Relaxed structures: Ga2AlP3

The Al and Ga atoms of Ga2AlP3 were arranged in different patterns on the sites that they share. All patterns used one cell of 12 atoms with 6 of these sites, and the atoms and the lattice relaxed.

Ga2AlP3 (P3m1), P3m1 order with 33% unlike pairs, relaxed in PBEsol (VASP):
{"group": "P3m1", "cell": {"a": 3.841, "c": 18.988}, "sites": [["Al", "1b", "1/3", "2/3", 0], ["Al", "1b", "1/3", "2/3", 0.6662], ["Ga", "1b", "1/3", "2/3", 0.3334], ["Ga", "1c", "2/3", "1/3", 0.1672], ["Ga", "1c", "2/3", "1/3", 0.4996], ["Ga", "1c", "2/3", "1/3", 0.8335], ["P", "1b", "1/3", "2/3", 0.1251], ["P", "1b", "1/3", "2/3", 0.4578], ["P", "1b", "1/3", "2/3", 0.7913], ["P", "1c", "2/3", "1/3", 0.2917], ["P", "1c", "2/3", "1/3", 0.6241], ["P", "1c", "2/3", "1/3", 0.958]]}

Ga2AlP3 (P3m1), P3m1 order with 17% unlike pairs, relaxed in PBEsol (VASP):
{"group": "P3m1", "cell": {"a": 3.84, "c": 18.986}, "sites": [["Al", "1b", "1/3", "2/3", 0.9995], ["Al", "1c", "2/3", "1/3", 0.1669], ["Ga", "1b", "1/3", "2/3", 0.3341], ["Ga", "1b", "1/3", "2/3", 0.6665], ["Ga", "1c", "2/3", "1/3", 0.5003], ["Ga", "1c", "2/3", "1/3", 0.8329], ["P", "1b", "1/3", "2/3", 0.1246], ["P", "1b", "1/3", "2/3", 0.4586], ["P", "1b", "1/3", "2/3", 0.791], ["P", "1c", "2/3", "1/3", 0.292], ["P", "1c", "2/3", "1/3", 0.6248], ["P", "1c", "2/3", "1/3", 0.9573]]}
